Relaxed structures: MgHg4S5

In MgHg4S5, every Mg atom was replaced by Be, Zn, Sn or Pb. Each began in the structure of MgHg4S5, and the atoms and the lattice relaxed within its symmetry.

BeHg4S5 (P3m1), unstable to distortion according to a learned potential, relaxed in PBEsol (Quantum ESPRESSO):
{"group": "P3m1", "cell": {"a": 3.986, "c": 33.575}, "sites": [["Be", "1a", 0, 0, 0.0089], ["Be", "1b", "1/3", "2/3", 0.0871], ["Hg", "1a", 0, 0, 0.1787], ["Hg", "1a", 0, 0, 0.3897], ["Hg", "1a", 0, 0, 0.6004], ["Hg", "1a", 0, 0, 0.8111], ["Hg", "1b", "1/3", "2/3", 0.2843], ["Hg", "1b", "1/3", "2/3", 0.4951], ["Hg", "1b", "1/3", "2/3", 0.7058], ["Hg", "1b", "1/3", "2/3", 0.9163], ["S", "1a", 0, 0, 0.1042], ["S", "1a", 0, 0, 0.3157], ["S", "1a", 0, 0, 0.5264], ["S", "1a", 0, 0, 0.737], ["S", "1a", 0, 0, 0.9475], ["S", "1b", "1/3", "2/3", 0.0257], ["S", "1b", "1/3", "2/3", 0.2103], ["S", "1b", "1/3", "2/3", 0.421], ["S", "1b", "1/3", "2/3", 0.6317], ["S", "1b", "1/3", "2/3", 0.8423]]}

ZnHg4S5 (P3m1), relaxed in PBEsol (Quantum ESPRESSO):
{"group": "P3m1", "cell": {"a": 4.074, "c": 33.634}, "sites": [["Hg", "1a", 0, 0, 0.1881], ["Hg", "1a", 0, 0, 0.3943], ["Hg", "1a", 0, 0, 0.6003], ["Hg", "1a", 0, 0, 0.8062], ["Hg", "1b", "1/3", "2/3", 0.2914], ["Hg", "1b", "1/3", "2/3", 0.4973], ["Hg", "1b", "1/3", "2/3", 0.7033], ["Hg", "1b", "1/3", "2/3", 0.9091], ["S", "1a", 0, 0, 0.1127], ["S", "1a", 0, 0, 0.3192], ["S", "1a", 0, 0, 0.5252], ["S", "1a", 0, 0, 0.7311], ["S", "1a", 0, 0, 0.9367], ["S", "1b", "1/3", "2/3", 0.0245], ["S", "1b", "1/3", "2/3", 0.2163], ["S", "1b", "1/3", "2/3", 0.4222], ["S", "1b", "1/3", "2/3", 0.6282], ["S", "1b", "1/3", "2/3", 0.834], ["Zn", "1a", 0, 0, 0.0058], ["Zn", "1b", "1/3", "2/3", 0.0937]]}

SnHg4S5 (P3m1), unstable to distortion according to a learned potential, relaxed in PBEsol (Quantum ESPRESSO):
{"group": "P3m1", "cell": {"a": 4.161, "c": 35.519}, "sites": [["Hg", "1a", 0, 0, 0.2157], ["Hg", "1a", 0, 0, 0.4066], ["Hg", "1a", 0, 0, 0.5973], ["Hg", "1a", 0, 0, 0.7881], ["Hg", "1b", "1/3", "2/3", 0.3113], ["Hg", "1b", "1/3", "2/3", 0.5019], ["Hg", "1b", "1/3", "2/3", 0.6926], ["Hg", "1b", "1/3", "2/3", 0.8831], ["S", "1a", 0, 0, 0.1425], ["S", "1a", 0, 0, 0.3339], ["S", "1a", 0, 0, 0.5247], ["S", "1a", 0, 0, 0.7155], ["S", "1a", 0, 0, 0.9067], ["S", "1b", "1/3", "2/3", 0.0256], ["S", "1b", "1/3", "2/3", 0.2385], ["S", "1b", "1/3", "2/3", 0.4293], ["S", "1b", "1/3", "2/3", 0.6201], ["S", "1b", "1/3", "2/3", 0.8108], ["Sn", "1a", 0, 0, 0.9883], ["Sn", "1b", "1/3", "2/3", 0.1068]]}

PbHg4S5 (P3m1), unstable to distortion according to a learned potential, relaxed in PBEsol (Quantum ESPRESSO):
{"group": "P3m1", "cell": {"a": 4.182, "c": 35.603}, "sites": [["Hg", "1a", 0, 0, 0.2184], ["Hg", "1a", 0, 0, 0.4077], ["Hg", "1a", 0, 0, 0.5971], ["Hg", "1a", 0, 0, 0.7866], ["Hg", "1b", "1/3", "2/3", 0.3131], ["Hg", "1b", "1/3", "2/3", 0.5024], ["Hg", "1b", "1/3", "2/3", 0.6918], ["Hg", "1b", "1/3", "2/3", 0.8811], ["Pb", "1a", 0, 0, 0.9875], ["Pb", "1b", "1/3", "2/3", 0.1084], ["S", "1a", 0, 0, 0.1455], ["S", "1a", 0, 0, 0.3349], ["S", "1a", 0, 0, 0.5244], ["S", "1a", 0, 0, 0.7139], ["S", "1a", 0, 0, 0.9035], ["S", "1b", "1/3", "2/3", 0.0257], ["S", "1b", "1/3", "2/3", 0.2402], ["S", "1b", "1/3", "2/3", 0.4297], ["S", "1b", "1/3", "2/3", 0.6192], ["S", "1b", "1/3", "2/3", 0.8085]]}
